Relaxed structures: InGaAs2

One point defect at a time was put into InGaAs2: In-on-Ga antisite (site 1 of 3); As vacancy (site 2 of 6); As vacancy (site 6 of 6). The perfect cell has 24 atoms. Its lattice was held, and the atoms relaxed.

InGaAs2 (P1), relaxed in r2SCAN (VASP):
24
Lattice="-2.4067 -4.1646 6.8026 2.4067 -4.1646 -6.8026 10.8388 2.0823 0.0031" pbc="T T T"
As 8.536 -2.083 -3.466
As 4.818 -4.165 -3.406
As 11.933 -4.163 -3.427
Ga 10.81 -2.081 -2.579
In 3.566 -6.247 -2.533
In 7.272 -4.165 -2.528
In 3.566 -2.082 -2.533
As 10.707 -2.081 -0.059
As 3.762 -6.248 0.061
As 7.236 -4.165 0.107
As 3.762 -2.084 0.061
As 7.236 0 0.107
In 2.382 -4.166 0.81
In 2.382 -0.001 0.81
Ga 6.093 -6.247 0.883
Ga 9.591 -4.164 0.855
Ga 6.093 -2.083 0.883
Ga 9.591 0.001 0.855
As 6.129 -2.083 3.336
As 2.412 -4.165 3.396
As 9.526 -4.163 3.376
Ga 8.404 -2.081 4.223
In 4.866 -4.165 4.275
As 8.3 -2.081 6.744

InGaAs2 (P1), relaxed in PBEsol (VASP):
24
Lattice="-2.3995 -4.1564 6.788 2.3995 -4.1564 -6.788 10.815 2.0782 0.0062" pbc="T T T"
As 8.517 -2.078 -3.458
As 4.809 -4.156 -3.401
As 11.905 -4.157 -3.416
Ga 10.789 -2.079 -2.566
In 3.552 -6.235 -2.527
In 7.256 -4.157 -2.518
In 3.552 -2.078 -2.527
As 10.682 -2.078 -0.054
As 3.752 -6.235 0.06
As 7.222 -4.156 0.109
As 3.752 -2.078 0.06
As 7.222 0 0.109
In 2.37 -4.156 0.805
In 2.37 0 0.805
Ga 6.08 -6.235 0.878
Ga 9.576 -4.156 0.859
Ga 6.08 -2.078 0.878
Ga 9.576 0 0.859
As 6.118 -2.078 3.33
As 2.41 -4.156 3.387
As 9.505 -4.157 3.372
Ga 8.39 -2.079 4.222
In 4.857 -4.157 4.27
As 8.283 -2.078 6.734

A neutral In-on-Ga antisite (site 1 of 3) in InGaAs2 (P1), 24-atom cell, relaxed in r2SCAN (VASP):
24
Lattice="-2.4067 -4.1646 6.8026 2.4067 -4.1646 -6.8026 10.8388 2.0823 0.0031" pbc="T T T"
As 8.541 -2.083 -3.461
As 4.822 -4.161 -3.405
As 11.946 -4.163 -3.316
Ga 10.812 -2.087 -2.579
In 3.593 -6.244 -2.504
In 7.275 -4.164 -2.525
In 3.56 -2.082 -2.538
As 10.771 -6.16 -0.09
As 10.751 -2.17 -0.098
As 3.788 -6.232 0.079
As 7.239 -4.164 0.11
As 3.736 -2.094 0.055
As 7.112 -0.006 0.066
In 2.381 -4.18 0.801
Ga 9.595 -4.166 0.849
In 2.417 0.018 0.813
Ga 6.092 -6.236 0.892
Ga 6.056 -2.099 0.88
In 9.603 0 0.857
As 6.127 -2.083 3.335
As 2.392 -4.165 3.38
As 9.522 -4.164 3.373
In 4.844 -4.166 4.248
Ga 8.404 -2.076 4.225

A neutral In-on-Ga antisite (site 1 of 3) in InGaAs2 (P1), 24-atom cell, relaxed in PBEsol (VASP):
24
Lattice="-2.3995 -4.1564 6.788 2.3995 -4.1564 -6.788 10.815 2.0782 0.0062" pbc="T T T"
As 8.523 -2.08 -3.453
As 4.812 -4.155 -3.4
As 11.92 -4.157 -3.305
Ga 10.792 -2.081 -2.569
In 3.581 -6.233 -2.494
In 7.258 -4.157 -2.517
In 3.548 -2.081 -2.528
As 10.744 -6.147 -0.088
As 10.723 -2.166 -0.095
As 3.778 -6.219 0.083
As 7.225 -4.154 0.109
As 3.727 -2.09 0.058
As 7.101 -0.004 0.066
In 2.365 -4.171 0.798
In 2.402 0.017 0.807
Ga 6.081 -6.22 0.889
Ga 9.575 -4.158 0.856
Ga 6.046 -2.093 0.875
In 9.587 0.002 0.862
As 6.117 -2.078 3.327
As 2.391 -4.158 3.373
As 9.504 -4.158 3.369
In 4.838 -4.157 4.241
Ga 8.391 -2.077 4.22

A neutral As vacancy (site 2 of 6) in InGaAs2 (P1), 24-atom cell, relaxed in r2SCAN (VASP):
23
Lattice="-2.4067 -4.1646 6.8026 2.4067 -4.1646 -6.8026 10.8388 2.0823 0.0031" pbc="T T T"
As 4.744 -4.149 -3.405
As 12.024 -4.147 -3.413
As 8.726 -2.004 -3.418
In 2.8 -2.361 -2.873
In 7.259 -4.03 -2.507
Ga 11.081 -1.981 -2.501
As 3.754 -2.144 -0.201
As 10.82 -2.043 -0.003
As 3.812 -6.235 0.087
As 7.246 0.014 0.118
As 7.325 -4.137 0.165
Ga 9.738 -4.121 0.834
Ga 6.053 -2.071 0.809
In 2.541 -0.079 0.808
Ga 6.137 -6.22 0.919
In 2.488 -4.118 0.932
Ga 9.596 -0.015 0.853
As 5.987 -2.062 3.309
As 2.258 -4.485 3.485
In 4.783 -4.233 4.283
In 1.315 -2.21 4.272
Ga 8.167 -1.712 4.348
As 8.383 -2.09 6.773

A neutral As vacancy (site 2 of 6) in InGaAs2 (P1), 24-atom cell, relaxed in PBEsol (VASP):
23
Lattice="-2.3995 -4.1564 6.788 2.3995 -4.1564 -6.788 10.815 2.0782 0.0062" pbc="T T T"
As 4.718 -4.112 -3.404
As 12.005 -4.143 -3.402
As 8.698 -2.005 -3.401
In 2.654 -2.374 -3.062
In 7.228 -4.009 -2.455
Ga 11.036 -1.999 -2.471
As 3.784 -2.143 -0.317
As 10.811 -2.046 0.012
As 3.799 -6.214 0.095
As 7.236 0.015 0.137
As 7.355 -4.123 0.212
Ga 6.037 -2.072 0.809
In 2.557 -0.125 0.784
Ga 9.599 -0.015 0.846
Ga 6.127 -6.195 0.918
In 2.5 -4.067 0.916
Ga 9.775 -4.112 0.984
As 5.942 -2.042 3.312
As 2.251 -4.505 3.483
In 4.773 -4.222 4.293
In 1.321 -2.21 4.258
Ga 8.132 -1.697 4.361
As 8.382 -2.086 6.781

A neutral As vacancy (site 6 of 6) in InGaAs2 (P1), 24-atom cell, relaxed in r2SCAN (VASP):
23
Lattice="-2.4067 -4.1646 6.8026 2.4067 -4.1646 -6.8026 10.8388 2.0823 0.0031" pbc="T T T"
In 4.876 -4.139 -5.787
As 1.226 -6.197 -3.409
As 8.43 -2.224 -3.444
In 6.801 -4.283 -2.736
In 3.816 -5.964 -2.592
In 3.533 -2.11 -2.561
Ga 10.751 -2.144 -2.569
As 3.793 -6.244 0.047
As 10.782 -6.246 0.012
As 7.193 -4.189 -0.014
As 10.718 -2.083 -0.047
As 3.781 -2.079 0.069
As 7.248 -0.002 0.112
In 2.405 -4.177 0.84
Ga 9.562 -4.169 0.791
Ga 6.105 -6.234 0.912
Ga 6.138 -2.12 0.892
Ga 9.598 0.005 0.87
As 9.448 -4.193 3.341
As 2.416 -4.135 3.439
As 6.116 -2.053 3.355
In 4.922 -4.205 4.264
Ga 8.47 -2.024 4.266

A neutral As vacancy (site 6 of 6) in InGaAs2 (P1), 24-atom cell, relaxed in PBEsol (VASP):
23
Lattice="-2.3995 -4.1564 6.788 2.3995 -4.1564 -6.788 10.815 2.0782 0.0062" pbc="T T T"
In 4.866 -4.143 -5.819
As 1.212 -6.183 -3.405
As 8.402 -2.216 -3.435
In 6.769 -4.262 -2.739
In 3.782 -5.938 -2.591
In 3.53 -2.139 -2.553
Ga 10.724 -2.139 -2.555
As 3.789 -6.225 0.048
As 10.757 -6.235 0.021
As 7.18 -4.179 -0.024
As 10.699 -2.077 -0.043
As 3.782 -2.092 0.078
As 7.233 0.001 0.112
Ga 9.548 -4.156 0.789
Ga 6.102 -6.217 0.91
In 2.394 -4.172 0.858
Ga 6.137 -2.115 0.897
Ga 9.583 0 0.869
As 9.423 -4.19 3.333
As 6.107 -2.038 3.361
As 2.399 -4.124 3.453
In 4.91 -4.188 4.255
Ga 8.473 -2.024 4.272
